CsFeF6 (R-3m)

This crystal was modelled from CsRuF6 (R-3m) by replacing Ru by Fe.

The geometry is from HSE06 (our DFT code, 420 eV cutoff) under symmetry constraints. Single-point runs followed with PBEsol+SOC (VASP). Values from r2SCAN (our DFT code) and PBEsol+U (VASP; U = 5.3 eV on Fe d) follow a separate relaxation.

Computing times, on virtual CPUs of a shared AMD EPYC server
Method | k-points | One run
HSE06 (our DFT code) | 5×5×5 | 47 s on 4 CPUs
r2SCAN (our DFT code) | 5×5×5 | 49 s on 1 CPU
PBEsol+SOC (VASP) | 5×5×5 | not given
PBEsol+U (VASP) | 5×5×5 | not given
TM (VASP) | 5×5×5 | not given
r2SCAN+rVV10 (our DFT code) | 5×5×5 | 32 s on 1 CPU
HISS (our DFT code) | 3×3×3 | 60 s on 1 CPU
One run is the wall time to compute the 8-atom cell from scratch, at fixed geometry with those k-points, plus any analysis of its bands, orbitals and charges, which differs between methods. Semilocal runs correct the energies, forces and stresses of HISS (our DFT code) for a coarse k-mesh, and a single run's time leaves them out.

Bulk CsFeF6 was computed with parallel spins. At its relaxed geometry under PBEsol, the lower of two antiparallel starts ends within 15 meV per magnetic atom, so the true order is left open.

{"space_group": "R-3m (No. 166, hexagonal axes)", "abc_angstrom": [7.968, 7.968, 8.012], "angles": [90, 90, 120], "sites": [["F", "18h", 0.2054, 0.1027, 0.3734], ["Fe", "3b", 0, 0, 0.5], ["Cs", "3a", 0, 0, 0]]}

Fe has 6 F at 1.74 Å.

Band gap (eV): HSE06 gives 4.10, r2SCAN gives 2.31, PBEsol+SOC gives 1.69, PBEsol+U gives 1.58
Formation energy (eV/atom): HSE06 gives −2.193, r2SCAN gives −2.403
Spin moment per atom (μB): HSE06 gives 0.38, r2SCAN gives 0.38, PBEsol+SOC gives 0.37, PBEsol+U gives 0.37
Volume per atom (Å³): HSE06 gives 18.36, r2SCAN gives 17.22, PBEsol+U gives 17.06
Harmonic-mean electron mass (m_e): PBEsol+U gives 2.568
Harmonic-mean hole mass (m_e): r2SCAN gives 5.34, PBEsol+U gives 5.19
Highest TO phonon at Γ (cm⁻¹): HSE06 gives 686, r2SCAN gives 682

In GPAW, PBEsol gives a band gap of 1.60 eV (while in our DFT code it gives 1.75 eV). PBEsol+DMFT in the program w2dynamics has no result, as its Monte Carlo chains stayed in different states.

At 0 K, HSE06 finds a vibration that is very soft or unstable.